Ga2Al4AsBi5 (P3m1)

Ga2Al4AsBi5 was built from Ga2Al4AsSb5 (P3m1; itself made from AlSb by substitution) by replacing Sb by Bi.

Method
VASP relaxed the cell in r2SCAN, with PBE PAW potentials (Al, Ga_d, As, Bi_d), a 450 eV cutoff, Gaussian smearing of 0.02 eV. That geometry also served for the hybrid M08-SO (VASP). A copy was also relaxed with PBEsol (VASP) and the machine-learned potential PET-OMAD-S.

Computing times, on virtual CPUs of a shared Intel Xeon server
Method | k-points | One run
r2SCAN (VASP) | 6×6×1 | not given
r2SCAN (GPAW) | 6×6×1 | 3.4 min on 8 CPUs
PBEsol (VASP) | 6×6×1 | not given
r2SCAN+D3(BJ) (GPAW) | 6×6×1 | 2.7 min on 4 CPUs
M08-SO (VASP) | 4×4×1 | not given
PET-OMAD-S | n/a | under 1 s on 1 CPU
One run is the wall time to compute the 12-atom cell from scratch, at fixed geometry with those k-points, plus any analysis of its bands, orbitals and charges, which differs between methods.

Spin-orbit coupling is left out of the properties listed below, though the crystal holds Bi. M08-SO is a global hybrid meta-GGA of the Minnesota family, with many parameters that were fitted to molecules. M08-SO typically makes a semiconductor's gap 1.7 eV too wide.

Structure
The crystal is trigonal (P3m1). Its primitive cell in POSCAR format:
Ga2Al4AsBi5
1.0
4.4197 0 0
-2.2099 3.8276 0
0 0 21.6286
Al Ga As Bi
4 2 1 5
Direct
0 0 0.9978
0.3333 0.6667 0.1693
0 0 0.5107
0.3333 0.6667 0.6555
0.6667 0.3333 0.3398
0.6667 0.3333 0.8264
0.3333 0.6667 0.5412
0.3333 0.6667 0.0421
0.6667 0.3333 0.2131
0 0 0.3834
0.6667 0.3333 0.7
0 0 0.8706

Properties
Property | r2SCAN | PBEsol | PET-OMAD-S | M08-SO
Band gap (eV) | 0.00 | 0.00 | n/a | 1.40
Formation energy (eV/atom) | −0.065 | 0.042 | 0.040 | n/a
Volume per atom (Å³) | 30.49 | 30.29 | 30.24 | n/a
Bulk modulus (GPa) | 47 | 46 | 44 | n/a
Shear modulus (GPa) | 26 | 22 | 21 | n/a
Debye temperature from elasticity (K) | 219 | 199 | 196 | n/a
Highest TO phonon at Γ (cm⁻¹) | n/a | 329 | 326 | n/a

It has no band gap in r2SCAN. GAM in the program VASP disagrees on the formation energy, giving 0.392 eV/atom.

Stability
At 0 K, PBEsol finds no imaginary vibration at the zone centre.